Relaxed structures: Sn4PtS8Se2

Sheets with different numbers of layers were taken from layered Sn4PtS8Se2, stacked as in the bulk. Each sheet stands free in vacuum, and its atoms and in-plane lattice relaxed.

Sn4PtS8Se2 (Cm), relaxed in rVV10 (our DFT code):
{"group": "Cm", "cell": {"a": 22.494, "b": 3.759, "c": 8.764, "beta": 107.27}, "sites": [["Pt", "2a", 0.101, 0.5, 0.8005], ["S", "2a", 0.028, 0, 0.7234], ["S", "2a", 0.0879, 0.5, 0.0663], ["S", "2a", 0.1126, 0.5, 0.5332], ["S", "2a", 0.1745, 0, 0.8774], ["S", "2a", 0.2139, 0, 0.3183], ["S", "2a", 0.2823, 0.5, 0.6905], ["S", "2a", 0.3122, 0.5, 0.1181], ["S", "2a", 0.4863, 0.5, 0.2787], ["Se", "2a", 0.3922, 0, 0.5003], ["Se", "2a", 0.4104, 0, 0.8937], ["Sn", "2a", 0.003, 0, 0.9981], ["Sn", "2a", 0.1975, 0, 0.6019], ["Sn", "2a", 0.2988, 0.5, 0.405], ["Sn", "2a", 0.3993, 0, 0.1946]]}

Sn4PtS8Se2 (Cm), relaxed in r2SCAN+D3(BJ)-ATM (our DFT code):
{"group": "Cm", "cell": {"a": 22.281, "b": 3.674, "c": 8.822, "beta": 104.22}, "sites": [["Pt", "2a", 0.3994, 0, 0.2006], ["S", "2a", 0.0156, 0, 0.7291], ["S", "2a", 0.1842, 0, 0.8725], ["S", "2a", 0.2196, 0, 0.3175], ["S", "2a", 0.2837, 0.5, 0.6734], ["S", "2a", 0.3277, 0.5, 0.1308], ["S", "2a", 0.385, 0, 0.4604], ["S", "2a", 0.415, 0, 0.9419], ["S", "2a", 0.4708, 0.5, 0.2705], ["Se", "2a", 0.0873, 0.5, 0.0964], ["Se", "2a", 0.1111, 0.5, 0.5077], ["Sn", "2a", 0.0999, 0.5, 0.8032], ["Sn", "2a", 0.2009, 0, 0.5944], ["Sn", "2a", 0.3022, 0.5, 0.3982], ["Sn", "2a", 0.4978, 0.5, 0.0035]]}

Sn4PtS8Se2 (Cm), relaxed in optB88-vdW (CP2K):
{"group": "Cm", "cell": {"a": 22.511, "b": 3.764, "c": 8.78, "beta": 107.42}, "sites": [["Pt", "2a", 0.3987, 0, 0.1986], ["S", "2a", 0.0136, 0, 0.7217], ["S", "2a", 0.1882, 0, 0.8835], ["S", "2a", 0.2176, 0, 0.3092], ["S", "2a", 0.2867, 0.5, 0.6813], ["S", "2a", 0.3257, 0.5, 0.121], ["S", "2a", 0.3878, 0, 0.465], ["S", "2a", 0.4115, 0, 0.9339], ["S", "2a", 0.4713, 0.5, 0.2767], ["Se", "2a", 0.089, 0.5, 0.1061], ["Se", "2a", 0.1084, 0.5, 0.5017], ["Sn", "2a", 0.1008, 0.5, 0.8066], ["Sn", "2a", 0.2015, 0, 0.5957], ["Sn", "2a", 0.3028, 0.5, 0.3964], ["Sn", "2a", 0.4965, 0.5, 0.0026]]}

A sheet of Sn4PtS8Se2 (Cm), 1 layer, relaxed in r2SCAN+D3(BJ) (our DFT code):
15
Lattice="15.9068 0.0022 0 -0.423 3.6416 0 0 0 16.3172" pbc="T T F"
Se 10.491 1.219 6.474
S 7.029 2.662 6.621
S 13.492 3.412 6.744
S 4.012 0.466 6.882
S 0.977 1.959 6.851
Sn 6.231 0.724 8.123
Sn 9.153 2.908 8.058
Sn 0.065 0.008 8.24
Sn 12.575 1.461 8.171
Pt 2.942 2.187 8.187
S 2.292 0.266 9.488
S 8.335 0.968 9.543
S 4.907 2.415 9.526
S 11.224 3.149 9.572
Se 14.662 1.703 9.86

A sheet of Sn4PtS8Se2 (Cm), 1 layer, relaxed in rVV10 (our DFT code):
15
Lattice="16.2118 0.0031 0 -0.4309 3.7097 0 0 0 16.3172" pbc="T T F"
Se 10.696 1.242 6.434
S 7.165 2.712 6.587
S 13.756 3.478 6.718
S 1.002 1.996 6.832
S 4.082 0.474 6.859
Sn 6.35 0.738 8.117
Sn 9.328 2.963 8.056
Sn 0.067 0.008 8.244
Sn 12.815 1.488 8.174
Pt 2.999 2.228 8.187
S 2.344 0.272 9.512
S 4.996 2.46 9.545
S 8.492 0.986 9.568
S 11.435 3.208 9.603
Se 14.94 1.735 9.905

A sheet of Sn4PtS8Se2 (Cm), 1 layer, relaxed in r2SCAN+D3(BJ)-ATM (our DFT code):
15
Lattice="15.9094 0.0021 0 -0.4231 3.6424 0 0 0 16.3172" pbc="T T F"
Se 10.492 1.219 6.475
S 7.03 2.662 6.622
S 13.494 3.413 6.745
S 4.013 0.466 6.883
S 0.977 1.959 6.851
Sn 6.232 0.724 8.123
Sn 9.154 2.909 8.059
Sn 0.065 0.008 8.239
Sn 12.577 1.461 8.172
Pt 2.942 2.188 8.187
S 2.293 0.266 9.486
S 8.336 0.968 9.543
S 4.908 2.416 9.525
S 11.226 3.15 9.572
Se 14.664 1.703 9.859

A sheet of Sn4PtS8Se2 (Cm), 1 layer, relaxed in optB88-vdW (CP2K):
15
Lattice="16.2277 0.0039 0 -0.4311 3.7118 0 0 0 16.3172" pbc="T T F"
Se 10.705 1.243 6.436
S 7.162 2.713 6.585
S 13.776 3.481 6.716
S 1.016 1.999 6.832
S 4.072 0.473 6.862
Sn 6.342 0.737 8.119
Sn 9.336 2.965 8.05
Sn 0.08 0.009 8.247
Sn 12.831 1.49 8.174
Pt 3.002 2.23 8.19
S 2.361 0.274 9.513
S 4.988 2.46 9.548
S 8.496 0.987 9.566
S 11.447 3.211 9.605
Se 14.963 1.738 9.898

A sheet of Sn4PtS8Se2 (Cm), 2 layers, relaxed in r2SCAN+D3(BJ) (our DFT code):
30
Lattice="15.9075 0.0005 0 -0.4234 3.6452 0 0 0 22.1358" pbc="T T F"
Se 10.446 1.213 6.415
S 7.012 2.662 6.597
S 13.462 3.411 6.612
S 1 1.963 6.729
S 4.024 0.467 6.828
Sn 9.136 2.908 8.026
Sn 0.053 0.006 8.086
Sn 6.22 0.722 8.101
Sn 12.555 1.458 8.056
Pt 2.932 2.188 8.116
S 2.256 0.262 9.392
S 8.327 0.967 9.516
S 4.879 2.414 9.489
S 11.229 3.151 9.493
Se 14.653 1.702 9.699
Se 0.963 1.959 12.428
S 4.354 0.506 12.644
S 13.411 3.405 12.566
S 10.404 1.208 12.739
S 7.344 2.7 12.688
Sn 0.046 0.005 14.016
Sn 12.595 1.463 14.039
Pt 9.311 2.929 14.03
Sn 6.436 0.748 14.082
Sn 3.051 2.202 14.103
S 8.658 1.006 15.324
S 11.244 3.153 15.413
S 2.126 0.247 15.513
S 14.695 1.707 15.485
Se 5.165 2.447 15.736

A sheet of Sn4PtS8Se2 (Cm), 2 layers, relaxed in rVV10 (our DFT code):
30
Lattice="16.2434 0.0006 0 -0.4323 3.722 0 0 0 22.1358" pbc="T T F"
Se 10.662 1.238 6.454
S 7.163 2.718 6.631
S 13.734 3.481 6.65
S 1.031 2.006 6.762
S 4.101 0.476 6.863
Sn 0.052 0.006 8.132
Sn 12.81 1.488 8.13
Sn 9.321 2.969 8.105
Sn 6.347 0.737 8.155
Pt 2.994 2.234 8.173
S 2.31 0.268 9.469
S 8.488 0.986 9.616
S 4.974 2.464 9.567
S 11.453 3.216 9.603
Se 14.965 1.738 9.791
Se 1 2.002 12.319
S 13.686 3.476 12.48
S 4.46 0.518 12.554
S 7.507 2.758 12.604
S 10.622 1.234 12.651
Sn 0.052 0.006 13.946
Sn 6.579 0.764 14.024
Sn 12.86 1.494 13.984
Sn 3.125 2.249 14.044
Pt 9.511 2.991 13.962
S 8.854 1.028 15.28
S 15.015 1.744 15.443
S 11.47 3.218 15.375
S 2.17 0.252 15.476
Se 5.278 2.499 15.718

A sheet of Sn4PtS8Se2 (Cm), 2 layers, relaxed in r2SCAN+D3(BJ)-ATM (our DFT code):
30
Lattice="15.917 0.0008 0 -0.4236 3.6468 0 0 0 22.1358" pbc="T T F"
Se 10.462 1.215 6.384
S 7.023 2.664 6.566
S 13.479 3.414 6.588
S 1.005 1.965 6.707
S 4.031 0.468 6.8
Sn 12.57 1.46 8.029
Sn 9.149 2.911 7.994
Sn 0.06 0.007 8.065
Sn 6.231 0.724 8.07
Pt 2.941 2.19 8.088
S 2.267 0.263 9.366
S 8.339 0.969 9.484
S 4.89 2.416 9.458
S 11.242 3.154 9.462
Se 14.667 1.704 9.677
Se 0.956 1.959 12.451
S 13.411 3.406 12.59
S 4.353 0.506 12.672
S 7.343 2.701 12.722
S 10.401 1.208 12.772
Sn 0.038 0.004 14.039
Sn 6.434 0.747 14.114
Sn 12.596 1.463 14.065
Sn 3.045 2.202 14.128
Pt 9.31 2.929 14.063
S 8.656 1.005 15.357
S 11.247 3.154 15.442
S 2.119 0.246 15.536
S 14.698 1.707 15.508
Se 5.157 2.447 15.765

A sheet of Sn4PtS8Se2 (Cm), 2 layers, relaxed in optB88-vdW (CP2K):
30
Lattice="16.2725 0.0022 0 -0.4327 3.7255 0 0 0 22.1358" pbc="T T F"
Se 10.7 1.243 6.46
S 7.186 2.722 6.645
S 13.79 3.49 6.65
S 1.075 2.013 6.771
S 4.119 0.478 6.882
Sn 0.089 0.01 8.142
Sn 12.859 1.494 8.129
Sn 9.359 2.975 8.108
Sn 6.366 0.739 8.176
Pt 3.023 2.239 8.189
S 2.348 0.273 9.481
S 8.525 0.99 9.626
S 4.99 2.467 9.588
S 11.498 3.223 9.608
Se 15.018 1.744 9.784
Se 0.984 2.002 12.336
S 13.692 3.478 12.463
S 4.443 0.516 12.556
S 10.604 1.232 12.628
S 7.506 2.76 12.584
Sn 0.027 0.003 13.947
Pt 9.504 2.992 13.937
Sn 6.581 0.764 14.01
Sn 12.844 1.492 13.959
Sn 3.113 2.249 14.057
S 8.864 1.03 15.256
S 15.002 1.743 15.438
S 11.452 3.218 15.351
S 2.151 0.25 15.491
Se 5.283 2.502 15.706
